Relaxed structures: AuAlS2

In AuAlS2, a fraction x of the S atoms was replaced by Se. Every composition used one cell of 8 atoms with 4 of these sites, and the atoms and the lattice relaxed.

Au2Al2SeS3 (P1), relaxed in HSE06:
8
Lattice="-0.8838 0.1081 -6.9739 0.0115 3.6098 -0.0576 6.2213 0.0201 -0.0096" pbc="T T T"
Au 2.235 3.659 -6.955
S 5.291 0.96 -4.834
S 2.185 2.768 -4.802
Al 4.264 2.864 -3.595
Al 1.091 0.897 -3.515
S 0.053 2.797 -2.287
Se 3.175 0.993 -2.133
Au 6.214 0.024 -0.048

Au2Al2SeS3 (P1), relaxed in PBEsol:
8
Lattice="-0.8571 0.1268 -6.9339 0.0127 3.5928 -0.0674 6.1459 0.0221 -0.0238" pbc="T T T"
Au 2.218 3.633 -6.938
S 5.232 0.986 -4.837
S 2.161 2.749 -4.804
Al 4.22 2.88 -3.599
Al 1.091 0.9 -3.499
S 0.066 2.785 -2.271
Se 3.152 1.024 -2.103
Au 6.15 3.613 -0.127

Au2Al2SeS3 (P1), relaxed in r2SCAN:
8
Lattice="-0.8713 0.109 -6.9798 0.0113 3.6142 -0.058 6.202 0.0196 -0.0183" pbc="T T T"
Au 2.236 3.664 -6.965
S 5.277 0.965 -4.852
S 2.179 2.77 -4.817
Al 4.255 2.872 -3.607
Al 1.093 0.896 -3.52
S 0.06 2.798 -2.285
Se 3.173 0.998 -2.134
Au 6.207 3.632 -0.113

AuAlSeS (P2), relaxed in PBEsol:
{"group": "P2", "cell": {"a": 6.213, "b": 3.65, "c": 7.065, "beta": 96.62}, "sites": [["Al", "1b", 0, 0.7715, 0.5], ["Al", "1d", 0.5, 0.2111, 0.5], ["Au", "2e", 0.2479, 0.0225, 0.9832], ["S", "2e", 0.1958, 0.2502, 0.6763], ["Se", "2e", 0.3027, 0.7359, 0.2961]]}

AuAlSeS (P2), relaxed in r2SCAN:
{"group": "P2", "cell": {"a": 6.273, "b": 3.671, "c": 7.114, "beta": 96.77}, "sites": [["Al", "1b", 0, 0.771, 0.5], ["Al", "1d", 0.5, 0.2171, 0.5], ["Au", "2e", 0.248, 0.0171, 0.9828], ["S", "2e", 0.1962, 0.2464, 0.6755], ["Se", "2e", 0.3026, 0.7426, 0.2988]]}

Au2Al2Se3S (P1), relaxed in HSE06:
8
Lattice="-0.8666 -0.1065 -7.1291 -0.0117 3.7297 0.057 6.3716 -0.0205 -0.044" pbc="T T T"
Au 2.306 3.566 -7.005
Se 5.424 0.898 -4.992
S 2.249 2.753 -4.817
Al 1.189 0.769 -3.616
Al 4.306 2.849 -3.568
Se 3.255 0.868 -2.202
Se 0.065 2.719 -2.205
Au 6.365 -0.021 -0.082

Au2Al2Se3S (P1), relaxed in PBEsol:
8
Lattice="-0.825 -0.1244 -7.0808 -0.0139 3.7157 0.0665 6.2853 -0.0241 -0.0704" pbc="T T T"
Au 2.296 3.518 -6.961
Se 5.356 0.915 -5.007
S 2.227 2.71 -4.8
Al 1.186 0.742 -3.605
Al 4.265 2.853 -3.552
Se 3.232 0.879 -2.181
Se 0.088 2.674 -2.163
Au 6.263 3.682 -0.038

Au2Al2Se3S (P1), relaxed in r2SCAN:
8
Lattice="-0.8496 -0.1081 -7.1322 -0.0117 3.7361 0.0577 6.3497 -0.0203 -0.0566" pbc="T T T"
Au 2.31 3.568 -7.014
Se 5.408 0.904 -5.013
S 2.245 2.754 -4.83
Al 1.191 0.765 -3.623
Al 4.299 2.861 -3.577
Se 3.255 0.875 -2.204
Se 0.076 2.72 -2.199
Au 6.332 3.71 -0.034

AuAlSe2 (P2/c), relaxed in PBEsol:
{"group": "P2/c", "cell": {"a": 7.201, "b": 3.778, "c": 6.357, "beta": 95.57}, "sites": [["Al", "2f", 0.5, 0.2075, 0.25], ["Au", "2a", 0, 0, 0], ["Se", "4g", 0.3082, 0.2636, 0.5561]]}

AuAlSe2 (P2/c), relaxed in r2SCAN:
{"group": "P2/c", "cell": {"a": 7.258, "b": 3.798, "c": 6.426, "beta": 95.94}, "sites": [["Al", "2f", 0.5, 0.2129, 0.25], ["Au", "2a", 0, 0, 0], ["Se", "4g", 0.3101, 0.2567, 0.5551]]}
